Relaxed structures: Mn3HgTe4

A uniaxial stress strained Mn3HgTe4 along [010]. Positive strain is tensile. Indices refer to the conventional cell of the ordered crystal (P1). On the hexagonal axes of the simpler crystal in which Mn and Hg aren't told apart, [010] is of the type <0001>. The atoms and the rest of the lattice relaxed, so that the only stress is the imposed one.

Mn3HgTe4 (P1), spin-polarized, relaxed in PBEsol:
16
Lattice="7.2569 -0.0011 0.0002 0.008 7.6123 -0.0001 0.0182 0.028 8.7533" pbc="T T T"
Mn 3.638 1.313 -0.001
Te 0.96 1.378 0.002
Hg 7.219 6.361 0.004
Te 4.576 2.545 2.184
Mn 7.236 2.518 2.2
Te 1.013 4.945 2.192
Mn 3.652 5.055 2.177
Mn 3.647 1.327 4.376
Te 0.969 1.392 4.378
Te 4.421 6.371 4.372
Hg 7.228 6.375 4.38
Mn 7.245 2.532 6.577
Te 4.585 2.559 6.561
Te 1.023 4.959 6.569
Mn 3.661 5.069 6.554
Te 4.43 6.385 8.749

Mn3HgTe4 (P1), spin-polarized, relaxed in HSE12s:
16
Lattice="7.4581 -0.003 -0.0044 0.0063 7.8978 -0.008 0.0132 0.0199 9.1525" pbc="T T T"
Te 0.948 1.364 0.002
Hg 7.451 6.585 -0.011
Te 4.672 2.628 2.278
Mn 7.454 2.625 2.287
Te 0.971 5.229 2.283
Mn 3.756 5.258 2.28
Mn 3.744 1.339 4.569
Te 0.955 1.374 4.578
Te 4.616 6.591 4.566
Hg 7.458 6.595 4.565
Te 4.678 2.637 6.854
Mn 7.46 2.635 6.863
Te 0.978 5.238 6.859
Mn 3.763 5.268 6.856
Mn 3.751 1.349 9.146
Te 4.623 6.601 9.142

Mn3HgTe4 (P1), -3% uniaxial strain along [010], spin-polarized, relaxed in r2SCAN:
16
Lattice="7.1746 -0.0027 -0.0038 0.0062 7.8616 -0.0001 0.0132 0.029 9.0892" pbc="T T T"
Te 0.905 1.395 0.008
Hg 7.175 6.565 0.006
Mn 0.019 2.613 2.285
Te 4.481 2.616 2.256
Te 0.942 5.164 2.283
Mn 3.647 5.224 2.262
Mn 3.636 1.348 4.531
Te 4.358 6.568 4.535
Te 0.912 1.409 4.553
Hg 7.182 6.58 4.551
Mn 0.025 2.628 6.829
Te 4.488 2.631 6.801
Te 0.948 5.179 6.827
Mn 3.654 5.239 6.806
Mn 3.643 1.363 9.075
Te 4.365 6.583 9.079

Mn3HgTe4 (P1), -3% uniaxial strain along [010], spin-polarized, relaxed in PBEsol:
16
Lattice="7.0393 0.0041 0.0044 0.0135 7.6876 0.0118 0.0234 0.0421 8.8573" pbc="T T T"
Te 0.904 1.4 0.024
Hg 7.035 6.44 0.029
Te 4.406 2.565 2.192
Te 0.964 5.011 2.241
Mn 3.592 5.106 2.207
Mn 7.048 2.561 2.254
Mn 3.578 1.337 4.409
Te 4.251 6.434 4.426
Te 0.916 1.421 4.453
Hg 7.046 6.461 4.458
Te 4.418 2.586 6.62
Mn 3.604 5.127 6.636
Mn 7.06 2.582 6.682
Te 0.975 5.032 6.669
Mn 3.59 1.358 8.838
Te 4.262 6.455 8.854

Mn3HgTe4 (P1), -3% uniaxial strain along [010], spin-polarized, relaxed in HSE12s:
16
Lattice="7.2371 -0.0045 -0.0069 0.0043 7.9693 -0.008 0.0095 0.0203 9.2355" pbc="T T T"
Te 0.893 1.375 0.004
Hg 0.014 6.648 -0.003
Te 4.503 2.649 2.295
Mn 0.028 2.653 2.314
Te 0.916 5.281 2.308
Mn 3.677 5.302 2.295
Mn 3.664 1.349 4.606
Te 0.897 1.385 4.622
Te 4.434 6.649 4.602
Hg 0.019 6.658 4.615
Mn 0.032 2.663 6.932
Te 4.508 2.659 6.913
Te 0.92 5.291 6.925
Mn 3.682 5.312 6.913
Mn 3.669 1.359 9.224
Te 4.438 6.659 9.22

Mn3HgTe4 (P1), -1.5% uniaxial strain along [010], spin-polarized, relaxed in r2SCAN:
16
Lattice="7.2856 -0.0037 -0.0028 0.0052 7.8283 -0.0029 0.0144 0.0254 9.0406" pbc="T T T"
Te 0.934 1.387 0.003
Hg 7.271 6.535 0.001
Te 4.567 2.607 2.25
Mn 7.29 2.596 2.265
Te 0.969 5.138 2.264
Mn 3.682 5.201 2.25
Mn 3.675 1.342 4.512
Te 0.941 1.4 4.524
Te 4.446 6.54 4.511
Hg 7.278 6.548 4.521
Te 4.574 2.62 6.77
Mn 7.297 2.609 6.785
Te 0.976 5.151 6.785
Mn 3.689 5.214 6.771
Mn 3.683 1.355 9.033
Te 4.454 6.553 9.032

Mn3HgTe4 (P1), -1.5% uniaxial strain along [010], spin-polarized, relaxed in PBEsol:
16
Lattice="7.1482 0.0006 0.0061 0.0096 7.6508 0.005 0.0251 0.0339 8.8063" pbc="T T T"
Te 0.931 1.388 0.012
Hg 7.127 6.399 0.019
Mn 7.142 2.536 2.231
Te 4.492 2.556 2.19
Te 0.989 4.976 2.214
Mn 3.622 5.082 2.196
Mn 3.614 1.333 4.396
Te 0.944 1.405 4.415
Te 4.338 6.404 4.402
Hg 7.139 6.416 4.422
Te 4.504 2.573 6.593
Mn 7.155 2.553 6.634
Te 1.001 4.993 6.618
Mn 3.635 5.099 6.599
Mn 3.627 1.349 8.799
Te 4.35 6.421 8.805

Mn3HgTe4 (P1), -1.5% uniaxial strain along [010], spin-polarized, relaxed in HSE12s:
16
Lattice="7.349 -0.0032 -0.0079 0.0059 7.932 -0.0092 0.0082 0.0186 9.1956" pbc="T T T"
Te 0.921 1.37 0.002
Hg 0.004 6.616 -0.005
Mn 0.01 2.639 2.302
Te 4.588 2.638 2.287
Te 0.945 5.252 2.295
Mn 3.717 5.28 2.284
Mn 3.702 1.344 4.588
Te 0.925 1.379 4.6
Hg 0.008 6.626 4.592
Te 4.525 6.619 4.581
Mn 0.014 2.648 6.899
Te 4.593 2.647 6.885
Te 0.949 5.261 6.893
Mn 3.721 5.289 6.882
Mn 3.707 1.353 9.186
Te 4.529 6.628 9.179

Mn3HgTe4 (P1), +1.5% uniaxial strain along [010], spin-polarized, relaxed in r2SCAN:
16
Lattice="7.5075 -0.0043 -0.0056 0.005 7.7539 -0.0063 0.0119 0.0213 8.9538" pbc="T T T"
Mn 3.746 1.322 -0.002
Hg 7.467 6.468 -0.009
Te 4.735 2.583 2.233
Mn 7.482 2.568 2.233
Te 1.023 5.083 2.236
Mn 3.759 5.152 2.226
Mn 3.752 1.333 4.475
Te 0.993 1.384 4.474
Te 4.623 6.478 4.467
Hg 7.472 6.479 4.468
Te 4.741 2.594 6.71
Mn 7.488 2.578 6.71
Te 1.029 5.094 6.713
Mn 3.765 5.163 6.703
Te 4.628 6.489 8.944
Te 0.999 1.394 8.951

Mn3HgTe4 (P1), +1.5% uniaxial strain along [010], spin-polarized, relaxed in HSE12s:
16
Lattice="7.5728 -0.0004 -0.0069 0.0092 7.8647 -0.0079 0.0107 0.0199 9.1043" pbc="T T T"
Te 0.975 1.357 0.001
Hg 7.555 6.558 -0.014
Te 4.759 2.619 2.266
Mn 7.554 2.617 2.27
Te 1.001 5.204 2.271
Mn 3.8 5.238 2.266
Mn 3.784 1.337 4.546
Te 4.708 6.568 4.54
Hg 7.56 6.569 4.538
Te 0.98 1.367 4.553
Te 4.764 2.629 6.819
Mn 7.559 2.627 6.822
Te 1.006 5.214 6.823
Mn 3.805 5.248 6.818
Mn 3.789 1.346 9.098
Te 4.714 6.578 9.092

Mn3HgTe4 (P1), +3% uniaxial strain along [010], spin-polarized, relaxed in r2SCAN:
16
Lattice="7.6184 -0.0045 -0.0056 0.005 7.7192 -0.0073 0.0123 0.0201 8.9099" pbc="T T T"
Mn 3.787 1.318 0.001
Hg 7.564 6.438 -0.01
Te 4.818 2.573 2.224
Mn 7.581 2.556 2.219
Te 1.05 5.058 2.223
Mn 3.799 5.129 2.214
Te 1.02 1.377 4.449
Te 4.709 6.449 4.444
Hg 7.571 6.448 4.445
Mn 3.793 1.327 4.456
Te 4.824 2.583 6.679
Mn 7.587 2.565 6.674
Te 1.056 5.068 6.678
Mn 3.805 5.139 6.669
Te 1.026 1.387 8.904
Te 4.715 6.46 8.899

Mn3HgTe4 (P1), +3% uniaxial strain along [010], spin-polarized, relaxed in HSE12s:
16
Lattice="7.6847 -0.0043 -0.006 0.0053 7.828 -0.011 0.0121 0.0162 9.0668" pbc="T T T"
Mn 3.822 1.315 -0.001
Te 1.001 1.356 -0.003
Hg 7.658 6.526 -0.014
Te 4.837 2.605 2.261
Mn 7.646 2.597 2.258
Te 1.023 5.174 2.26
Mn 3.839 5.212 2.252
Mn 3.828 1.324 4.532
Te 1.007 1.364 4.53
Te 4.796 6.532 4.517
Hg 7.664 6.534 4.52
Te 4.842 2.613 6.795
Mn 7.652 2.605 6.791
Te 1.028 5.182 6.793
Mn 3.844 5.221 6.785
Te 4.802 6.54 9.05

Mn3HgTe4 (P1), +3% uniaxial strain along [010], other dimensions held, spin-polarized, relaxed in r2SCAN:
16
Lattice="7.6184 -0.0044 -0.0053 0.0051 7.7895 -0.0049 0.0126 0.023 8.9981" pbc="T T T"
Mn 3.794 1.326 -0.001
Hg 7.576 6.497 -0.007
Te 4.809 2.595 2.245
Mn 7.588 2.582 2.244
Te 1.042 5.108 2.248
Mn 3.808 5.178 2.239
Mn 3.8 1.337 4.498
Te 1.011 1.391 4.496
Te 4.704 6.507 4.49
Hg 7.582 6.509 4.491
Te 4.814 2.607 6.744
Mn 7.593 2.593 6.743
Te 1.048 5.12 6.747
Mn 3.813 5.189 6.738
Te 1.017 1.402 8.995
Te 4.709 6.519 8.989

Mn3HgTe4 (P1), +3% uniaxial strain along [010], other dimensions held, spin-polarized, relaxed in PBEsol:
16
Lattice="7.4747 -0.0005 0.0001 0.0089 7.6122 0 0.0186 0.028 8.7534" pbc="T T T"
Mn 3.721 1.315 0.01
Hg 7.422 6.358 0
Te 4.734 2.547 2.193
Mn 7.437 2.52 2.192
Te 1.058 4.945 2.188
Mn 3.733 5.057 2.179
Mn 3.731 1.33 4.386
Te 1.012 1.389 4.371
Te 4.591 6.371 4.375
Hg 7.431 6.372 4.377
Mn 7.446 2.534 6.569
Te 4.743 2.561 6.569
Te 1.069 4.959 6.565
Mn 3.743 5.071 6.555
Te 1.022 1.403 8.748
Te 4.6 6.385 8.752

Mn3HgTe4 (P1), +3% uniaxial strain along [010], other dimensions held, spin-polarized, relaxed in HSE12s:
16
Lattice="7.6847 -0.0048 -0.0073 0.0048 7.8984 -0.0097 0.0104 0.0179 9.1475" pbc="T T T"
Mn 3.829 1.326 -0.004
Te 0.993 1.365 -0.002
Hg 7.665 6.583 -0.015
Te 4.828 2.629 2.28
Mn 7.654 2.621 2.278
Te 1.013 5.225 2.281
Mn 3.844 5.26 2.273
Mn 3.834 1.336 4.571
Te 0.998 1.374 4.571
Te 4.786 6.591 4.558
Hg 7.669 6.592 4.56
Mn 3.851 5.269 6.847
Te 4.835 2.638 6.854
Mn 7.66 2.63 6.851
Te 1.02 5.233 6.855
Te 4.793 6.599 9.132
